Relaxed structures: In2AlP2Sb

Films of In2AlP2Sb with (010) faces were cut to different thicknesses. Each has the bulk's composition, and bare surfaces. Indices refer to the conventional cell of the ordered crystal (Imm2). The in-plane lattice was held at the bulk's, and all atoms relaxed.

The (010) surface of In2AlP2Sb (Imm2), 4.3 Å film, relaxed in r2SCAN (VASP):
12
Lattice="4.2026 0 0 0 17.9718 0 0 0 15.1441" pbc="T T F"
Sb 2.101 8.365 4.779
Al 2.101 10.64 6.072
In 0 7.603 6.402
P 2.101 15.32 6.612
P 0 11.499 6.729
In 0 13.967 6.839
In 2.101 4.981 8.305
P 2.101 2.513 8.415
P 0 6.334 8.532
In 2.101 16.589 8.742
Al 0 1.654 9.072
Sb 0 17.351 10.365

The (010) surface of In2AlP2Sb (Imm2), 4.3 Å film, relaxed in PBE (VASP):
12
Lattice="4.2393 0 0 0 18.1287 0 0 0 15.1441" pbc="T T F"
Sb 2.12 8.467 4.819
Al 2.12 10.74 6.162
In 0 7.673 6.454
P 2.12 15.444 6.545
In 0 14.077 6.841
P 0 11.582 6.884
P 2.12 2.517 8.26
In 2.12 5.012 8.304
P 0 6.38 8.599
In 2.12 16.737 8.69
Al 0 1.676 8.982
Sb 0 17.532 10.325

The (010) surface of In2AlP2Sb (Imm2), 4.3 Å film, relaxed in LDA (CP2K):
12
Lattice="4.163 0 0 0 17.7277 0 0 0 15.1441" pbc="T T F"
Sb 2.081 8.304 4.917
Al 2.081 10.498 6.283
In 0 7.523 6.505
P 2.081 15.09 6.546
In 0 13.758 6.91
P 0 11.307 7.039
P 2.081 2.443 8.105
In 2.081 4.895 8.235
P 0 6.226 8.598
In 2.081 16.386 8.639
Al 0 1.634 8.861
Sb 0 17.167 10.227

The (010) surface of In2AlP2Sb (Imm2), 6.4 Å film, relaxed in r2SCAN (VASP):
18
Lattice="4.2026 0 0 0 17.9718 0 0 0 17.2882" pbc="T T F"
Sb 2.101 9.215 6.165
P 2.101 14.831 6.338
P 2.101 2.973 6.386
Al 0 1.925 6.882
In 0 7.629 6.919
In 0 13.553 6.9
In 2.101 4.256 8.644
P 0 5.755 8.644
Al 2.101 10.376 8.644
P 0 11.665 8.644
In 2.101 16.036 8.644
Sb 0 17.897 8.644
Al 0 1.925 10.406
In 0 7.629 10.369
In 0 13.553 10.389
P 2.101 2.973 10.902
P 2.101 14.831 10.95
Sb 2.101 9.215 11.124

The (010) surface of In2AlP2Sb (Imm2), 6.4 Å film, relaxed in PBE (VASP):
18
Lattice="4.2393 0 0 0 18.1287 0 0 0 17.2882" pbc="T T F"
Sb 2.12 9.303 6.139
P 2.12 14.963 6.311
P 2.12 3.009 6.356
Al 0 1.951 6.884
In 0 7.699 6.908
In 0 13.669 6.89
In 2.12 4.282 8.644
P 0 5.802 8.644
Al 2.12 10.452 8.644
P 0 11.756 8.644
In 2.12 16.16 8.644
Sb 0 18.048 8.644
Al 0 1.951 10.404
In 0 7.699 10.38
In 0 13.669 10.398
P 2.12 3.009 10.932
P 2.12 14.963 10.977
Sb 2.12 9.303 11.149

The (010) surface of In2AlP2Sb (Imm2), 6.4 Å film, relaxed in LDA (CP2K):
18
Lattice="4.163 0 0 0 17.7277 0 0 0 17.2882" pbc="T T F"
Sb 2.081 9.104 6.19
P 2.081 14.648 6.34
P 2.081 2.949 6.391
Al 0 1.902 6.918
In 0 13.374 6.93
In 0 7.537 6.958
In 2.081 4.171 8.644
P 0 5.664 8.644
Al 2.081 10.211 8.644
P 0 11.496 8.644
In 2.081 15.775 8.644
Sb 0 17.637 8.644
In 0 7.537 10.33
Al 0 1.902 10.371
In 0 13.374 10.358
P 2.081 2.949 10.897
P 2.081 14.648 10.948
Sb 2.081 9.104 11.098

The (010) surface of In2AlP2Sb (Imm2), 8.6 Å film, relaxed in r2SCAN (VASP):
24
Lattice="4.2026 0 0 0 17.9718 0 0 0 19.4323" pbc="T T F"
Sb 2.101 9.152 6.228
P 2.101 14.744 6.234
P 2.101 3.102 6.385
Al 0 2.066 6.891
In 0 13.562 6.989
In 0 7.691 7.228
In 2.101 16.187 8.34
Sb 0 0.027 8.564
In 2.101 4.332 8.636
Al 2.101 10.466 8.569
P 0 11.719 8.724
P 0 5.797 8.879
P 2.101 14.783 10.553
P 2.101 2.733 10.708
In 0 13.317 10.796
Al 0 1.48 10.864
Sb 2.101 9.013 10.868
In 0 7.201 11.092
In 2.101 16.677 12.204
In 2.101 4.577 12.443
Al 2.101 11.052 12.541
P 0 12.088 13.047
Sb 0 0.166 13.204
P 0 5.758 13.198

The (010) surface of In2AlP2Sb (Imm2), 8.6 Å film, relaxed in PBE (VASP):
24
Lattice="4.2393 0 0 0 18.1287 0 0 0 19.4323" pbc="T T F"
Sb 2.12 9.244 6.192
P 2.12 14.877 6.203
P 2.12 3.128 6.339
Al 0 2.08 6.878
In 0 13.682 6.978
In 0 7.769 7.215
In 2.12 16.322 8.335
Sb 0 0.026 8.567
In 2.12 4.361 8.614
Al 2.12 10.557 8.556
P 0 11.818 8.724
P 0 5.843 8.865
P 2.12 14.907 10.567
P 2.12 2.754 10.709
In 0 13.426 10.818
Al 0 1.493 10.877
Sb 2.12 9.09 10.865
In 0 7.258 11.097
In 2.12 16.833 12.217
In 2.12 4.618 12.455
Al 2.12 11.145 12.554
P 0 12.192 13.094
Sb 0 0.18 13.24
P 0 5.812 13.229

The (010) surface of In2AlP2Sb (Imm2), 8.6 Å film, relaxed in LDA (CP2K):
24
Lattice="4.163 0 0 0 17.7277 0 0 0 19.4323" pbc="T T F"
Sb 2.081 9.02 6.259
P 2.081 14.562 6.256
P 2.081 3.086 6.403
Al 0 2.043 6.934
In 0 13.392 7.034
In 0 7.587 7.262
In 2.081 15.968 8.36
Sb 0 0.025 8.588
Al 2.081 10.304 8.571
In 2.081 4.262 8.655
P 0 11.546 8.733
P 0 5.709 8.898
P 2.081 14.573 10.535
P 2.081 2.682 10.699
Sb 2.081 8.888 10.845
In 0 13.126 10.777
Al 0 1.44 10.861
In 0 7.104 11.072
In 2.081 16.45 12.17
In 2.081 4.528 12.398
Al 2.081 10.907 12.498
P 0 11.95 13.029
Sb 0 0.156 13.173
P 0 5.699 13.177

The (010) surface of In2AlP2Sb (Imm2), 10.7 Å film, relaxed in r2SCAN (VASP):
30
Lattice="4.2026 0 0 0 17.9718 0 0 0 21.5764" pbc="T T F"
Sb 2.101 9.227 6.157
P 2.101 3.037 6.404
P 2.101 14.904 6.392
Al 0 2.01 6.905
In 0 13.68 7.036
In 0 7.734 7.093
Al 2.101 10.509 8.525
Sb 0 0.027 8.632
In 2.101 4.318 8.633
In 2.101 16.182 8.622
P 0 5.788 8.692
P 0 11.75 8.677
Al 0 1.603 10.788
P 2.101 2.866 10.788
In 0 7.248 10.788
Sb 2.101 9.063 10.788
In 0 13.247 10.788
P 2.101 14.756 10.788
Sb 0 0.027 12.944
In 2.101 4.318 12.944
P 0 5.788 12.885
P 0 11.75 12.9
In 2.101 16.182 12.955
Al 2.101 10.509 13.051
In 0 7.734 14.483
In 0 13.68 14.54
Al 0 2.01 14.672
P 2.101 3.037 15.173
P 2.101 14.904 15.184
Sb 2.101 9.227 15.42

The (010) surface of In2AlP2Sb (Imm2), 10.7 Å film, relaxed in PBE (VASP):
30
Lattice="4.2393 0 0 0 18.1287 0 0 0 21.5764" pbc="T T F"
Sb 2.12 9.312 6.113
P 2.12 15.036 6.347
P 2.12 3.076 6.354
Al 0 2.036 6.884
In 0 13.797 7.01
In 0 7.804 7.07
Al 2.12 10.594 8.503
Sb 0 0.029 8.616
In 2.12 4.349 8.613
In 2.12 16.318 8.601
P 0 5.835 8.676
P 0 11.845 8.659
Al 0 1.618 10.788
P 2.12 2.886 10.788
In 0 7.313 10.788
Sb 2.12 9.147 10.788
In 0 13.359 10.788
P 2.12 14.883 10.788
P 0 5.835 12.9
P 0 11.845 12.917
Sb 0 0.029 12.96
In 2.12 4.349 12.963
In 2.12 16.318 12.976
Al 2.12 10.594 13.074
In 0 7.804 14.507
In 0 13.797 14.567
Al 0 2.036 14.692
P 2.12 3.076 15.223
P 2.12 15.036 15.229
Sb 2.12 9.312 15.464

The (010) surface of In2AlP2Sb (Imm2), 10.7 Å film, relaxed in LDA (CP2K):
30
Lattice="4.163 0 0 0 17.7277 0 0 0 21.5764" pbc="T T F"
Sb 2.081 9.102 6.213
P 2.081 3.023 6.432
P 2.081 14.723 6.422
Al 0 1.988 6.953
In 0 7.632 7.148
In 0 13.507 7.092
Al 2.081 10.354 8.551
In 2.081 15.959 8.647
Sb 0 0.019 8.652
In 2.081 4.246 8.664
P 0 5.697 8.721
P 0 11.585 8.704
Al 0 1.558 10.788
P 2.081 2.808 10.788
In 0 7.152 10.788
Sb 2.081 8.939 10.788
In 0 13.069 10.788
P 2.081 14.557 10.788
Sb 0 0.019 12.925
In 2.081 4.246 12.912
P 0 5.697 12.855
P 0 11.585 12.873
In 2.081 15.959 12.93
Al 2.081 10.354 13.025
In 0 7.632 14.428
In 0 13.507 14.484
Al 0 1.988 14.623
P 2.081 3.023 15.144
P 2.081 14.723 15.155
Sb 2.081 9.102 15.363
